Monoclinic CaHg2ZrS4 from first principles

CaHg2ZrS4 was built from CaCu2ZrS4 (Pc; itself made from NdCuSe2 by substitution) by replacing Cu by Hg.

PBEsol: plane-wave DFT (Quantum ESPRESSO), gave the structure
HSE06: hybrid DFT (VASP), at the PBEsol geometry

Computing times, on virtual CPUs of a shared server
Method | k-points | One run
PBEsol (Quantum ESPRESSO) | 4×4×4 | 2.7 min on 16 CPUs
HSE06 (VASP) | 3×2×2 | not given
One run is the wall time to compute the 16-atom cell from scratch, at fixed geometry with those k-points, plus any analysis of its bands, orbitals and charges, which differs between methods.

An atom moved by 1.6 Å as the cell relaxed, so its bonds may not be those that it was built with. The HSE06 k-mesh misses a band edge, which was reached by a step of 0.11 eV along the PBEsol bands. Spin-orbit coupling is left out of the properties listed below, though the crystal holds Hg. The formation energy's elemental references include the S8 molecule.

The crystal is monoclinic (Pc). Its primitive cell in fractional coordinates:
a, b, c = 6.748, 8.137, 6.969 Å; α, β, γ = 90°, 104.02°, 90°
S 0.4663 0.8982 0.1572
S 0.4663 0.1018 0.6572
S 0.5594 0.5669 0.4731
S 0.5594 0.4331 0.9731
S 0.9455 0.3088 0.6246
S 0.2044 0.6558 0.7639
S 0.2044 0.3442 0.2639
S 0.9455 0.6912 0.1246
Ca 0.5959 0.2182 0.3224
Ca 0.5959 0.7818 0.8224
Hg 0.0908 0.0227 0.5634
Hg 0.8392 0.7726 0.462
Hg 0.0908 0.9773 0.0634
Hg 0.8392 0.2274 0.962
Zr 0.2985 0.6123 0.1334
Zr 0.2985 0.3877 0.6334

Zr has 6 S at 2.45 to 2.73 Å.

Property | PBEsol | HSE06
Band gap (eV) | 0.95 | 1.60
Formation energy (eV/atom) | −1.052 | n/a
Volume per atom (Å³) | 23.20 | n/a

In PBEsol the gap is indirect. The machine-learned potential SevenNet-l3i5 has no result, as it relaxes the crystal to another structure.